Relaxed structures: ZnAl2

One point defect at a time was put into ZnAl2: Zn vacancy; C interstitial. The perfect cell has 24 atoms. Its lattice was held, and the atoms relaxed.

A neutral Zn vacancy in ZnAl2 (P-3m1), 24-atom cell, relaxed in PBEsol (GPAW):
{"group": "P3m1", "cell": {"a": 5.666, "c": 13.441}, "sites": [["Al", "1a", 0, 0, 0.9131], ["Al", "1b", "1/3", "2/3", 0.2611], ["Al", "1b", "1/3", "2/3", 0.7388], ["Al", "1c", "2/3", "1/3", 0.0916], ["Al", "3d", 0.1671, 0.3343, 0.0877], ["Al", "3d", 0.3274, 0.1637, 0.263], ["Al", "3d", 0.3344, 0.1672, 0.7403], ["Al", "3d", 0.5006, 0.0013, 0.9136], ["Zn", "1c", "2/3", "1/3", 0.5746], ["Zn", "3d", 0.0022, 0.5011, 0.422], ["Zn", "3d", 0.1614, 0.3228, 0.5732]]}

A neutral C interstitial in ZnAl2 (P-3m1), 24-atom cell, relaxed in PBEsol (GPAW):
{"group": "P-3m1", "cell": {"a": 5.666, "c": 13.441}, "sites": [["Al", "2c", 0, 0, 0.2628], ["Al", "2d", "1/3", "2/3", 0.0928], ["Al", "6i", 0.0017, 0.5009, 0.2608], ["Al", "6i", 0.1714, 0.3428, 0.9094], ["C", "1a", 0, 0, 0], ["Zn", "2d", "1/3", "2/3", 0.5773], ["Zn", "6i", 0.1673, 0.3346, 0.4227]]}
